Relaxed structures: NbB2

Shear strain was applied to NbB2 between [1-100] and [11-20]. The strain is the decrease of the right angle between them, in hundredths of a radian. Only the atoms relaxed in the strained cells.

NbB2 (P6/mmm), relaxed in optB88-vdW (VASP):
{"group": "P6/mmm", "cell": {"a": 3.112, "c": 3.372}, "sites": [["B", "2d", "1/3", "2/3", 0.5], ["Nb", "1a", 0, 0, 0]]}

NbB2 (P6/mmm), relaxed in mBEEF (VASP):
{"group": "P6/mmm", "cell": {"a": 3.079, "c": 3.321}, "sites": [["B", "2d", "1/3", "2/3", 0.5], ["Nb", "1a", 0, 0, 0]]}

NbB2 (P6/mmm), +2.25% shear strain between [1-100] and [11-20], relaxed in r2SCAN (VASP):
{"group": "P2/m", "cell": {"a": 3.073, "b": 3.319, "c": 3.103, "beta": 119.03}, "sites": [["B", "2n", 0.3332, 0.5, 0.6664], ["Nb", "1a", 0, 0, 0]]}

NbB2 (P6/mmm), +2.25% shear strain between [1-100] and [11-20], relaxed in PBEsol (GPAW):
{"group": "P2/m", "cell": {"a": 3.064, "b": 3.281, "c": 3.094, "beta": 119.03}, "sites": [["B", "2n", 0.3332, 0.5, 0.6667], ["Nb", "1a", 0, 0, 0]]}

NbB2 (P6/mmm), +2.25% shear strain between [1-100] and [11-20], relaxed in mBEEF (VASP):
{"group": "P2/m", "cell": {"a": 3.05, "b": 3.321, "c": 3.08, "beta": 119.03}, "sites": [["B", "2n", 0.3332, 0.5, 0.6665], ["Nb", "1a", 0, 0, 0]]}

NbB2 (P6/mmm), +4.5% shear strain between [1-100] and [11-20], relaxed in r2SCAN (VASP):
{"group": "P2/m", "cell": {"a": 3.043, "b": 3.319, "c": 3.104, "beta": 118.05}, "sites": [["B", "2n", 0.3329, 0.5, 0.6659], ["Nb", "1a", 0, 0, 0]]}

NbB2 (P6/mmm), +4.5% shear strain between [1-100] and [11-20], relaxed in PBEsol (GPAW):
{"group": "P2/m", "cell": {"a": 3.034, "b": 3.281, "c": 3.094, "beta": 118.05}, "sites": [["B", "2n", 0.3329, 0.5, 0.6664], ["Nb", "1a", 0, 0, 0]]}

NbB2 (P6/mmm), +4.5% shear strain between [1-100] and [11-20], relaxed in mBEEF (VASP):
{"group": "P2/m", "cell": {"a": 3.02, "b": 3.321, "c": 3.08, "beta": 118.05}, "sites": [["B", "2n", 0.3329, 0.5, 0.6662], ["Nb", "1a", 0, 0, 0]]}

NbB2 (P6/mmm), +6.75% shear strain between [1-100] and [11-20], relaxed in r2SCAN (VASP):
{"group": "P2/m", "cell": {"a": 3.013, "b": 3.319, "c": 3.105, "beta": 117.07}, "sites": [["B", "2n", 0.3323, 0.5, 0.6651], ["Nb", "1a", 0, 0, 0]]}

NbB2 (P6/mmm), +6.75% shear strain between [1-100] and [11-20], relaxed in PBEsol (GPAW):
{"group": "P2/m", "cell": {"a": 3.004, "b": 3.281, "c": 3.095, "beta": 117.07}, "sites": [["B", "2n", 0.3325, 0.5, 0.666], ["Nb", "1a", 0, 0, 0]]}

NbB2 (P6/mmm), +6.75% shear strain between [1-100] and [11-20], relaxed in optB88-vdW (VASP):
{"group": "P2/m", "cell": {"a": 3.021, "b": 3.372, "c": 3.114, "beta": 117.07}, "sites": [["B", "2n", 0.3321, 0.5, 0.6647], ["Nb", "1a", 0, 0, 0]]}

NbB2 (P6/mmm), +6.75% shear strain between [1-100] and [11-20], relaxed in mBEEF (VASP):
{"group": "P2/m", "cell": {"a": 2.99, "b": 3.321, "c": 3.081, "beta": 117.07}, "sites": [["B", "2n", 0.3323, 0.5, 0.6656], ["Nb", "1a", 0, 0, 0]]}
